RbBaAgVSe4 (I-4)

This crystal was derived from NaBaAgSnSe4 (I-4) by replacing Sn by V, then replacing Na by Rb.

How was it computed?
We optimised the atoms and lattice with plane-wave r2SCAN in our DFT code, keeping the symmetry. For comparison we relaxed it with PBEsol (our DFT code) and the machine-learned potential PET-OMat-S.

Computing times, on virtual CPUs of a shared AMD EPYC server
Method | k-points | One run
r2SCAN (our DFT code) | 7×7×7 | 3.7 min on 2 CPUs
PBEsol (our DFT code) | 7×7×7 | 2.9 min on 1 CPU
MGGAC (VASP) | 7×7×7 | not given
r2SCAN+rVV10 (our DFT code) | 7×7×7 | 84 s on 2 CPUs
HSE06 (our DFT code) | 6×6×6 | 1.7 min on 16 CPUs
PET-OMat-S | n/a | under 1 s on 1 CPU
One run is the wall time to compute the 8-atom cell from scratch, at fixed geometry with those k-points, plus any analysis of its bands, orbitals and charges, which differs between methods.

r2SCAN tends to overstate a metal's moments. The density of states is a broadened average over interpolated bands, and can be 20% or more from the value at the Fermi level itself. Bulk RbBaAgVSe4 was computed with parallel spins. At its relaxed geometry under PBEsol, the lower of two antiparallel starts ends about 25 meV per magnetic atom higher, and no other order was tried.

Where are the atoms?
The crystal is tetragonal (I-4). Its primitive cell in extended XYZ format, in Å:
8
Lattice="-3.8938 3.8938 3.9655 3.8938 -3.8938 3.9655 3.8938 3.8938 -3.9655" pbc="T T T"
Rb 0 0 0
Se -1.167 2.255 3.21
Se 1.639 2.727 0.756
Se 5.061 1.639 -0.756
Se 2.255 1.167 4.721
Ag 0 0 3.965
V 0 3.894 1.983
Ba 3.894 0 1.983

What is known of its stability?
At 0 K, r2SCAN finds no imaginary vibration at the zone centre, though PBEsol finds almost no stiffness against one strain.

What does the calculation predict?
Property | Method and value
Formation energy (eV/atom) | r2SCAN gives −1.160, PBEsol gives −0.921, PET-OMat-S gives −0.961
Spin moment per atom (μB) | r2SCAN gives 0.12, PBEsol gives 0.12
Volume per atom (Å³) | r2SCAN gives 30.06, PBEsol gives 28.80, PET-OMat-S gives 31.02
Density of states at E_F (states/eV per atom) | r2SCAN gives 0.29, PBEsol gives 0.44

It has no band gap in r2SCAN. PBEsol+DMFT in the program w2dynamics has no result, as its self-consistent loop didn't settle.